Relaxed structures: FeNiZn2

In FeNiZn2, every Fe atom was replaced by Co, Cu or Ru. Each began in the structure of FeNiZn2, and the atoms and the lattice relaxed within its symmetry.

FeNiZn2 (P4/mmm), spin-polarized, relaxed in BLYP (VASP):
{"group": "P4/mmm", "cell": {"a": 2.687, "c": 7.27}, "sites": [["Fe", "1a", 0, 0, 0], ["Ni", "1b", 0, 0, 0.5], ["Zn", "2h", 0.5, 0.5, 0.2601]]}

FeNiZn2 (P4/mmm), spin-polarized, relaxed in MS-PBEl (VASP):
{"group": "P4/mmm", "cell": {"a": 2.617, "c": 7.061}, "sites": [["Fe", "1a", 0, 0, 0], ["Ni", "1b", 0, 0, 0.5], ["Zn", "2h", 0.5, 0.5, 0.2625]]}

FeNiZn2 (P4/mmm), spin-polarized, relaxed in HSE06 (our DFT code):
{"group": "P4/mmm", "cell": {"a": 2.666, "c": 7.175}, "sites": [["Fe", "1a", 0, 0, 0], ["Ni", "1b", 0, 0, 0.5], ["Zn", "2h", 0.5, 0.5, 0.2703]]}

FeNiZn2 (P4/mmm), spin-polarized, relaxed in vdW-DF (SIESTA):
{"group": "P4/mmm", "cell": {"a": 2.679, "c": 7.221}, "sites": [["Fe", "1a", 0, 0, 0], ["Ni", "1b", 0, 0, 0.5], ["Zn", "2h", 0.5, 0.5, 0.2611]]}

CoNiZn2 (P4/mmm), spin-polarized, relaxed in r2SCAN (our DFT code):
{"group": "P4/mmm", "cell": {"a": 2.684, "c": 6.597}, "sites": [["Co", "1a", 0, 0, 0], ["Ni", "1b", 0, 0, 0.5], ["Zn", "2h", 0.5, 0.5, 0.2581]]}

CoNiZn2 (P4/mmm), spin-polarized, relaxed in PBEsol (our DFT code):
{"group": "P4/mmm", "cell": {"a": 2.619, "c": 6.702}, "sites": [["Co", "1a", 0, 0, 0], ["Ni", "1b", 0, 0, 0.5], ["Zn", "2h", 0.5, 0.5, 0.2527]]}

CoNiZn2 (P4/mmm), spin-polarized, relaxed in r2SCAN+rVV10 (our DFT code):
{"group": "P4/mmm", "cell": {"a": 2.674, "c": 6.565}, "sites": [["Co", "1a", 0, 0, 0], ["Ni", "1b", 0, 0, 0.5], ["Zn", "2h", 0.5, 0.5, 0.2579]]}

CoNiZn2 (P4/mmm), spin-polarized, relaxed in HSE06 (our DFT code):
{"group": "P4/mmm", "cell": {"a": 2.743, "c": 6.636}, "sites": [["Co", "1a", 0, 0, 0], ["Ni", "1b", 0, 0, 0.5], ["Zn", "2h", 0.5, 0.5, 0.2631]]}

CuNiZn2 (P4/mmm), relaxed in r2SCAN (our DFT code):
{"group": "P4/mmm", "cell": {"a": 2.67, "c": 6.75}, "sites": [["Cu", "1a", 0, 0, 0], ["Ni", "1b", 0, 0, 0.5], ["Zn", "2h", 0.5, 0.5, 0.2597]]}

CuNiZn2 (P4/mmm), relaxed in r2SCAN+rVV10 (our DFT code):
{"group": "P4/mmm", "cell": {"a": 2.659, "c": 6.719}, "sites": [["Cu", "1a", 0, 0, 0], ["Ni", "1b", 0, 0, 0.5], ["Zn", "2h", 0.5, 0.5, 0.2593]]}

CuNiZn2 (P4/mmm), relaxed in HSE06 (our DFT code):
{"group": "P4/mmm", "cell": {"a": 2.754, "c": 6.566}, "sites": [["Cu", "1a", 0, 0, 0], ["Ni", "1b", 0, 0, 0.5], ["Zn", "2h", 0.5, 0.5, 0.2628]]}

RuNiZn2 (P4/mmm), unstable to distortion according to a learned potential, relaxed in PBEsol (our DFT code):
{"group": "P4/mmm", "cell": {"a": 2.898, "c": 5.873}, "sites": [["Ni", "1b", 0, 0, 0.5], ["Ru", "1a", 0, 0, 0], ["Zn", "2h", 0.5, 0.5, 0.2661]]}

RuNiZn2 (P4/mmm), unstable to distortion according to a learned potential, relaxed in BLYP (VASP):
{"group": "P4/mmm", "cell": {"a": 3.008, "c": 6.054}, "sites": [["Ni", "1b", 0, 0, 0.5], ["Ru", "1a", 0, 0, 0], ["Zn", "2h", 0.5, 0.5, 0.264]]}

RuNiZn2 (P4/mmm), unstable to distortion according to a learned potential, relaxed in MS-PBEl (VASP):
{"group": "P4/mmm", "cell": {"a": 2.914, "c": 5.882}, "sites": [["Ni", "1b", 0, 0, 0.5], ["Ru", "1a", 0, 0, 0], ["Zn", "2h", 0.5, 0.5, 0.2656]]}

RuNiZn2 (P4/mmm), unstable to distortion according to a learned potential, relaxed in r2SCAN+rVV10 (our DFT code):
{"group": "P4/mmm", "cell": {"a": 2.899, "c": 5.867}, "sites": [["Ni", "1b", 0, 0, 0.5], ["Ru", "1a", 0, 0, 0], ["Zn", "2h", 0.5, 0.5, 0.2664]]}

RuNiZn2 (P4/mmm), unstable to distortion according to a learned potential, relaxed in HSE06 (our DFT code):
{"group": "P4/mmm", "cell": {"a": 2.93, "c": 5.881}, "sites": [["Ni", "1b", 0, 0, 0.5], ["Ru", "1a", 0, 0, 0], ["Zn", "2h", 0.5, 0.5, 0.2627]]}

RuNiZn2 (P4/mmm), unstable to distortion according to a learned potential, relaxed in vdW-DF (SIESTA):
{"group": "P4/mmm", "cell": {"a": 2.968, "c": 6.127}, "sites": [["Ni", "1b", 0, 0, 0.5], ["Ru", "1a", 0, 0, 0], ["Zn", "2h", 0.5, 0.5, 0.2648]]}

RuNiZn2 (P4/mmm), held on the lattice of FeNiZn2, relaxed in r2SCAN (our DFT code):
{"group": "P4/mmm", "cell": {"a": 2.615, "c": 7.09}, "sites": [["Ni", "1b", 0, 0, 0.5], ["Ru", "1a", 0, 0, 0], ["Zn", "2h", 0.5, 0.5, 0.2689]]}

RuNiZn2 (P4/mmm), held on the lattice of FeNiZn2, relaxed in PBEsol (our DFT code):
{"group": "P4/mmm", "cell": {"a": 2.598, "c": 6.974}, "sites": [["Ni", "1b", 0, 0, 0.5], ["Ru", "1a", 0, 0, 0], ["Zn", "2h", 0.5, 0.5, 0.2685]]}

RuNiZn2 (P4/mmm), held on the lattice of FeNiZn2, relaxed in r2SCAN+rVV10 (our DFT code):
{"group": "P4/mmm", "cell": {"a": 2.605, "c": 7.055}, "sites": [["Ni", "1b", 0, 0, 0.5], ["Ru", "1a", 0, 0, 0], ["Zn", "2h", 0.5, 0.5, 0.2691]]}

RuNiZn2 (P4/mmm), held on the lattice of FeNiZn2, relaxed in HSE06 (our DFT code):
{"group": "P4/mmm", "cell": {"a": 2.666, "c": 7.173}, "sites": [["Ni", "1b", 0, 0, 0.5], ["Ru", "1a", 0, 0, 0], ["Zn", "2h", 0.5, 0.5, 0.2676]]}
